Relaxed structures: Al3B2P3As2

One point defect at a time was put into Al3B2P3As2: Al-on-B antisite (next to 1 P); As-on-Al antisite (next to 3 As and 1 P); Al vacancy (next to 4 P). The perfect cell has 70 atoms. Its lattice was held, and the atoms relaxed.

A neutral Al-on-B antisite (next to 1 P) in Al3B2P3As2 (R3m), 70-atom cell, relaxed in r2SCAN:
{"group": "R3", "cell": {"a": 9.713, "c": 45.804}, "sites": [["Al", "3a", 0, 0, 0.0037], ["Al", "3a", 0, 0, 0.1955], ["Al", "3a", 0, 0, 0.5997], ["Al", "3a", 0, 0, 0.7969], ["Al", "9b", 0.0485, 0.2382, 0.6704], ["Al", "9b", 0.0497, 0.2456, 0.863], ["Al", "9b", 0.0502, 0.2385, 0.267], ["Al", "9b", 0.1426, 0.7131, 0.1952], ["Al", "9b", 0.1433, 0.7144, 0.5994], ["Al", "9b", 0.1457, 0.7177, 0.0037], ["As", "3a", 0, 0, 0.1413], ["As", "3a", 0, 0, 0.3591], ["As", "9b", 0.0461, 0.2368, 0.0258], ["As", "9b", 0.0545, 0.2677, 0.8099], ["As", "9b", 0.1404, 0.7086, 0.1414], ["As", "9b", 0.1411, 0.7157, 0.3583], ["B", "3a", 0, 0, 0.4044], ["B", "9b", 0.0394, 0.2316, 0.4603], ["B", "9b", 0.0481, 0.2375, 0.0711], ["B", "9b", 0.143, 0.7149, 0.4035], ["B", "9b", 0.145, 0.7102, 0.7936], ["P", "3a", 0, 0, 0.5483], ["P", "3a", 0, 0, 0.7473], ["P", "3a", 0, 0, 0.9524], ["P", "9b", 0.0451, 0.2373, 0.4176], ["P", "9b", 0.0484, 0.2382, 0.6192], ["P", "9b", 0.0528, 0.2381, 0.216], ["P", "9b", 0.1435, 0.7143, 0.7509], ["P", "9b", 0.1436, 0.717, 0.9527], ["P", "9b", 0.1441, 0.7147, 0.5479]]}

A neutral Al-on-B antisite (next to 1 P) in Al3B2P3As2 (R3m), 70-atom cell, relaxed in PBEsol:
{"group": "R3", "cell": {"a": 9.652, "c": 45.851}, "sites": [["Al", "3a", 0, 0, 0.2029], ["Al", "3a", 0, 0, 0.4005], ["Al", "3a", 0, 0, 0.805], ["Al", "3a", 0, 0, 0.9964], ["Al", "9b", 0.0468, 0.8097, 0.4719], ["Al", "9b", 0.0479, 0.8101, 0.0676], ["Al", "9b", 0.0516, 0.8127, 0.6629], ["Al", "9b", 0.1368, 0.4201, 0.804], ["Al", "9b", 0.144, 0.4287, 0.9962], ["Al", "9b", 0.1454, 0.4281, 0.3997], ["As", "3a", 0, 0, 0.6403], ["As", "3a", 0, 0, 0.8591], ["As", "9b", 0.0414, 0.8068, 0.5257], ["As", "9b", 0.0494, 0.8077, 0.3077], ["As", "9b", 0.1185, 0.3966, 0.857], ["As", "9b", 0.1425, 0.4303, 0.6403], ["B", "3a", 0, 0, 0.5952], ["B", "9b", 0.0426, 0.8109, 0.8732], ["B", "9b", 0.0483, 0.8095, 0.2627], ["B", "9b", 0.1412, 0.4355, 0.2065], ["B", "9b", 0.1439, 0.4293, 0.5952], ["P", "3a", 0, 0, 0.0476], ["P", "3a", 0, 0, 0.2526], ["P", "3a", 0, 0, 0.4518], ["P", "9b", 0.0475, 0.8099, 0.9157], ["P", "9b", 0.0482, 0.8108, 0.119], ["P", "9b", 0.0509, 0.8101, 0.7137], ["P", "9b", 0.1413, 0.4293, 0.2491], ["P", "9b", 0.1438, 0.4284, 0.0473], ["P", "9b", 0.1488, 0.4288, 0.4506]]}

A neutral As-on-Al antisite (next to 3 As and 1 P) in Al3B2P3As2 (R3m), 70-atom cell, relaxed in r2SCAN:
{"group": "R3", "cell": {"a": 9.713, "c": 45.804}, "sites": [["Al", "3a", 0, 0, 0.0291], ["Al", "3a", 0, 0, 0.6246], ["Al", "9b", 0.0473, 0.2382, 0.6956], ["Al", "9b", 0.0481, 0.2383, 0.2905], ["Al", "9b", 0.0535, 0.2401, 0.099], ["Al", "9b", 0.1411, 0.7143, 0.0255], ["Al", "9b", 0.142, 0.7159, 0.4323], ["Al", "9b", 0.1497, 0.7204, 0.6235], ["As", "3a", 0, 0, 0.4336], ["As", "3a", 0, 0, 0.5706], ["As", "3a", 0, 0, 0.7876], ["As", "9b", 0.0465, 0.2387, 0.4566], ["As", "9b", 0.0472, 0.2381, 0.2369], ["As", "9b", 0.1455, 0.7163, 0.5701], ["As", "9b", 0.1457, 0.7196, 0.788], ["B", "3a", 0, 0, 0.2224], ["B", "3a", 0, 0, 0.8332], ["B", "9b", 0.0472, 0.2382, 0.5013], ["B", "9b", 0.0486, 0.2379, 0.8891], ["B", "9b", 0.1424, 0.714, 0.2228], ["B", "9b", 0.1433, 0.715, 0.8335], ["P", "3a", 0, 0, 0.1799], ["P", "3a", 0, 0, 0.372], ["P", "3a", 0, 0, 0.9776], ["P", "9b", 0.0459, 0.2375, 0.6441], ["P", "9b", 0.0492, 0.2384, 0.8468], ["P", "9b", 0.0513, 0.2412, 0.0479], ["P", "9b", 0.1378, 0.716, 0.9746], ["P", "9b", 0.1404, 0.7149, 0.3812], ["P", "9b", 0.1424, 0.714, 0.1805]]}

A neutral As-on-Al antisite (next to 3 As and 1 P) in Al3B2P3As2 (R3m), 70-atom cell, relaxed in PBEsol:
{"group": "R3", "cell": {"a": 9.652, "c": 45.851}, "sites": [["Al", "3a", 0, 0, 0.3759], ["Al", "3a", 0, 0, 0.9709], ["Al", "9b", 0.0476, 0.8073, 0.6414], ["Al", "9b", 0.0497, 0.809, 0.2343], ["Al", "9b", 0.0544, 0.8173, 0.0436], ["Al", "9b", 0.1425, 0.4284, 0.9711], ["Al", "9b", 0.1428, 0.4279, 0.3766], ["Al", "9b", 0.1475, 0.4266, 0.5677], ["As", "3a", 0, 0, 0.2118], ["As", "3a", 0, 0, 0.4298], ["As", "3a", 0, 0, 0.5669], ["As", "9b", 0.0496, 0.812, 0.097], ["As", "9b", 0.0538, 0.8127, 0.8781], ["As", "9b", 0.1407, 0.428, 0.2097], ["As", "9b", 0.1425, 0.4286, 0.4302], ["B", "3a", 0, 0, 0.1665], ["B", "3a", 0, 0, 0.7777], ["B", "9b", 0.0474, 0.8091, 0.444], ["B", "9b", 0.0482, 0.8098, 0.8329], ["B", "9b", 0.1426, 0.4288, 0.1651], ["B", "9b", 0.1439, 0.4287, 0.7777], ["P", "3a", 0, 0, 0.0222], ["P", "3a", 0, 0, 0.6269], ["P", "3a", 0, 0, 0.8201], ["P", "9b", 0.0473, 0.8091, 0.4862], ["P", "9b", 0.0483, 0.8068, 0.2852], ["P", "9b", 0.0495, 0.8045, 0.6921], ["P", "9b", 0.1419, 0.4294, 0.0225], ["P", "9b", 0.1435, 0.4249, 0.6185], ["P", "9b", 0.1441, 0.4283, 0.8199]]}

A neutral Al vacancy (next to 4 P) in Al3B2P3As2 (R3m), 70-atom cell, spin-polarized, relaxed in r2SCAN:
{"group": "R3", "cell": {"a": 9.713, "c": 45.804}, "sites": [["Al", "3a", 0, 0, 0.2884], ["Al", "3a", 0, 0, 0.4818], ["Al", "9b", 0.0463, 0.2354, 0.9543], ["Al", "9b", 0.0492, 0.2391, 0.1485], ["Al", "9b", 0.0589, 0.2514, 0.5521], ["Al", "9b", 0.142, 0.7148, 0.2888], ["Al", "9b", 0.1443, 0.7292, 0.8856], ["Al", "9b", 0.1535, 0.7108, 0.4816], ["As", "3a", 0, 0, 0.4276], ["As", "3a", 0, 0, 0.6449], ["As", "9b", 0.0451, 0.2376, 0.3115], ["As", "9b", 0.0481, 0.2385, 0.0943], ["As", "9b", 0.1429, 0.7142, 0.4275], ["As", "9b", 0.1431, 0.7134, 0.6452], ["B", "3a", 0, 0, 0.0796], ["B", "3a", 0, 0, 0.6902], ["B", "9b", 0.0463, 0.2377, 0.3569], ["B", "9b", 0.0474, 0.2377, 0.7461], ["B", "9b", 0.1424, 0.7136, 0.0795], ["B", "9b", 0.1425, 0.7142, 0.6904], ["P", "3a", 0, 0, 0.0371], ["P", "3a", 0, 0, 0.2374], ["P", "3a", 0, 0, 0.8385], ["P", "9b", 0.0372, 0.2, 0.904], ["P", "9b", 0.0479, 0.2386, 0.7036], ["P", "9b", 0.0517, 0.2409, 0.5007], ["P", "9b", 0.1417, 0.7166, 0.8341], ["P", "9b", 0.1428, 0.7141, 0.037], ["P", "9b", 0.1468, 0.723, 0.2378]]}

A neutral Al vacancy (next to 4 P) in Al3B2P3As2 (R3m), 70-atom cell, spin-polarized, relaxed in PBEsol:
{"group": "R3", "cell": {"a": 9.652, "c": 45.851}, "sites": [["Al", "3a", 0, 0, 0.5186], ["Al", "3a", 0, 0, 0.7117], ["Al", "9b", 0.0434, 0.8224, 0.1851], ["Al", "9b", 0.0478, 0.808, 0.3779], ["Al", "9b", 0.0671, 0.813, 0.781], ["Al", "9b", 0.1403, 0.4134, 0.1145], ["Al", "9b", 0.1437, 0.4272, 0.5184], ["Al", "9b", 0.1442, 0.432, 0.7131], ["As", "3a", 0, 0, 0.3546], ["As", "3a", 0, 0, 0.5727], ["As", "9b", 0.0459, 0.8103, 0.0211], ["As", "9b", 0.0474, 0.8101, 0.2394], ["As", "9b", 0.1397, 0.429, 0.3548], ["As", "9b", 0.143, 0.4281, 0.5727], ["B", "3a", 0, 0, 0.3094], ["B", "3a", 0, 0, 0.9204], ["B", "9b", 0.0467, 0.8089, 0.5872], ["B", "9b", 0.0475, 0.8093, 0.9759], ["B", "9b", 0.1414, 0.4288, 0.3094], ["B", "9b", 0.143, 0.429, 0.9206], ["P", "3a", 0, 0, 0.1595], ["P", "3a", 0, 0, 0.7627], ["P", "3a", 0, 0, 0.9628], ["P", "9b", 0.0472, 0.8091, 0.6296], ["P", "9b", 0.0507, 0.8082, 0.8325], ["P", "9b", 0.0579, 0.813, 0.4288], ["P", "9b", 0.1427, 0.428, 0.963], ["P", "9b", 0.1446, 0.4252, 0.1659], ["P", "9b", 0.1791, 0.479, 0.7633]]}
